Cubic VRu7 from first principles

This crystal was modelled from VNi7 (Fm-3m) by replacing Ni by Ru.

How was it computed?
Structure relaxed by r2SCAN in a DFT program. Relaxed separately: the hybrid HSE06 and PBEsol.

Computing times, on virtual CPUs of a shared Intel Xeon server
Method | k-points | One run
r2SCAN | 10×10×10 | 59 s on 1 CPU
PBEsol | 10×10×10 | 46 s on 1 CPU
r2SCAN (second run) | 10×10×10 | 51 s on 1 CPU
HSE06 | 8×8×8 | 43 s on 8 CPUs
HISS | 8×8×8 | 50 s on 8 CPUs
PBEsol+DMFT (w2dynamics) | 12×12×12 | not given
One run is the wall time to compute the 8-atom cell from scratch, at fixed geometry with those k-points, plus any analysis of its bands, orbitals and charges, which differs between methods. DMFT's k-points and times are for primitive cells, which can have fewer atoms, and one run covers its bands and all the iterations of its loop.

HSE06 tends to make a metal's bands too wide and its moments too large, so a GGA is often nearer to measurement. The density of states is a broadened average over interpolated bands, and can be 20% or more from the value at the Fermi level itself.

Where are the atoms?
The crystal is cubic (Fm-3m). Its primitive cell in extended XYZ format, in Å:
8
Lattice="-2.673 -2.673 3.7802 -2.673 2.673 3.7802 -5.3461 0 0" pbc="T T T"
V 0 0 0
Ru -5.346 0 3.78
Ru -1.337 -1.337 1.89
Ru -4.01 -1.337 1.89
Ru -4.01 1.337 1.89
Ru -1.337 1.337 1.89
Ru -2.673 0 3.78
Ru -2.673 0 0

What does the calculation predict?
Property | Method and value
Formation energy (eV/atom) | r2SCAN gives 0.002, HSE06 gives 0.003, PBEsol gives 0.010
Volume per atom (Å³) | r2SCAN gives 13.51, HSE06 gives 13.23, PBEsol gives 13.33
Bulk modulus (GPa) | r2SCAN gives 317, PBEsol gives 325
Density of states at E_F (states/eV per atom) | r2SCAN gives 0.95, HSE06 gives 0.69, PBEsol gives 0.99
Shear modulus (GPa) | r2SCAN gives 171, PBEsol gives 178
Debye temperature from elasticity (K) | r2SCAN gives 533, PBEsol gives 543

It has no band gap in r2SCAN, and the states at the Fermi level are mainly Ru d. It has none in HSE06 or HISS either. Dynamical mean-field theory (PBEsol+DMFT in w2dynamics; U = 4.7 eV and J = 0.62 eV on Ru d; U = 4.9 eV and J = 0.64 eV on V d) describes the paramagnet at 600 K. Such results depend on U and J. The paramagnet is a Fermi liquid. It has a mass enhancement of 1.2 and no large unscreened d moment.

What is known of its stability?
At 0 K, PBEsol finds no imaginary vibration at the zone centre.